Crystal record: SnReS4 (P-6m2)

This crystal was modelled from SnMoSe4 (P-6m2; itself made from MoS2 by substitution) by replacing Se by S, then replacing Mo by Re.

How was it computed?
The DFT code relaxed the cell in rVV10, with the DFT code's soft PAW datasets, plane waves to 420 eV, Gaussian smearing of 0.1 eV.

Computing times, on virtual CPUs of a shared Intel Xeon (Granite Rapids) server
Method | k-points | One run
rVV10 | 12×12×3 | 39 s on 1 CPU
r2SCAN | 12×12×3 | 26 s on 1 CPU
One run is the wall time to compute the 6-atom cell from scratch, at fixed geometry with those k-points, plus any analysis of its bands, orbitals and charges, which differs between methods.

A machine-learned potential finds that this structure, once disturbed, distorts and gains at least 121 meV per atom. The density of states is a broadened average over interpolated bands, and can be 20% or more from the value at the Fermi level itself. The formation energy's elemental references include the S8 molecule. The geometry comes from the rVV10 functional, which tends to make lattice constants too large, by up to about 3%.

Where are the atoms?
The crystal is hexagonal (P-6m2). Its primitive cell in POSCAR format:
SnReS4
1.0
3.4771 0 0
-1.7385 3.0112 0
0 0 11.9291
S Re Sn
4 1 1
Direct
0.6667 0.3333 0.3609
0.3333 0.6667 0.1194
0.6667 0.3333 0.6391
0.3333 0.6667 0.8806
0.6667 0.3333 0
0.3333 0.6667 0.5

What is known of its stability?
At 0 K, rVV10 finds it unstable against strain.

What does the calculation predict?
Property | rVV10
Formation energy (eV/atom) | −0.240
Volume per atom (Å³) | 20.82
Density of states at E_F (states/eV per atom) | 0.39
Highest phonon at Γ (cm⁻¹) | 381

It has no band gap in rVV10, and the states at the Fermi level are mainly Re d and S p.